Relaxed structures: Mo6C5

Films of Mo6C5 with (110) faces were cut to different thicknesses. Each has the bulk's composition, and bare surfaces. The in-plane lattice was held at the bulk's, and all atoms relaxed.

Mo6C5 (C2/m), relaxed in PBE (Quantum ESPRESSO):
{"group": "C2/m", "cell": {"a": 5.362, "b": 9.344, "c": 5.319, "beta": 109.68}, "sites": [["C", "2d", 0, 0.5, 0.5], ["C", "4g", 0, 0.3335, 0], ["C", "4h", 0, 0.1584, 0.5], ["Mo", "4i", 0.2253, 0.5, 0.2679], ["Mo", "8j", 0.2358, 0.3191, 0.739]]}

The (110) surface of Mo6C5 (C2/m), 4.4 Å film, relaxed in PBE (Quantum ESPRESSO):
11
Lattice="5.3185 -0.0003 0 -0.9025 5.3108 0 0 0 16.6982" pbc="T T F"
Mo 0.928 2.231 6.761
C 1.763 4.016 6.808
Mo 3.471 0.489 7.439
C 4.404 2.552 7.451
Mo -0.118 4.542 8.089
C 1.757 1.201 8.349
Mo 2.73 3.171 8.61
C 3.526 5.161 9.247
Mo 0.043 1.914 9.259
Mo 2.586 0.171 9.937
C 0.848 3.697 9.89

The (110) surface of Mo6C5 (C2/m), 8.9 Å film, relaxed in PBE (Quantum ESPRESSO):
22
Lattice="5.3185 -0.0003 0 -0.9025 5.3108 0 0 0 21.1342" pbc="T T F"
Mo 0.898 2.137 6.836
C 1.819 3.951 6.83
Mo 3.467 0.432 7.489
C 4.399 2.467 7.464
Mo 0.076 4.363 8.133
C 1.701 1.189 8.375
Mo 2.806 3.092 8.654
C 3.535 5.079 9.079
Mo -0.128 1.801 9.61
C 0.892 3.804 9.846
Mo 2.702 0.561 10.232
Mo 4.326 4.244 10.902
C 0.818 1.001 11.289
Mo 1.838 3.004 11.524
C 2.591 5.036 12.055
Mo 4.222 1.713 12.48
C 0.008 3.616 12.759
Mo 1.633 0.442 13.001
Mo 3.561 4.372 13.645
C 2.629 2.337 13.67
C -0.11 0.854 14.305
Mo 0.812 2.668 14.298

The (110) surface of Mo6C5 (C2/m), 13.3 Å film, relaxed in PBE (Quantum ESPRESSO):
33
Lattice="5.3185 -0.0003 0 -0.9025 5.3108 0 0 0 25.5703" pbc="T T F"
Mo 0.862 2.218 6.752
C 1.795 4.01 6.782
C 4.363 2.505 7.429
Mo 3.438 0.476 7.484
Mo 0.032 4.401 8.149
C 1.705 1.189 8.263
Mo 2.73 3.141 8.617
C 3.513 5.09 9.08
Mo 0.058 1.787 9.438
C 0.881 3.731 9.848
Mo 2.626 0.324 10.23
Mo 4.438 4.505 10.953
C 0.891 1.084 11.261
Mo 1.613 3.066 11.75
C 2.605 4.967 12.045
Mo 4.454 1.565 12.487
C -0.048 3.604 12.785
Mo 1.672 0.332 13.084
C 2.618 2.239 13.525
Mo 3.61 4.141 13.82
C -0.084 0.813 14.309
Mo 0.786 2.702 14.617
Mo 3.5 1.573 15.34
C 4.343 3.476 15.722
Mo 0.749 0.11 16.132
C 1.71 2.117 16.49
Mo 2.494 4.066 16.953
C 4.421 0.707 17.307
Mo -0.127 2.806 17.422
Mo 2.688 1.42 18.087
C 0.86 4.702 18.141
C 3.429 3.197 18.788
Mo 4.362 4.989 18.818
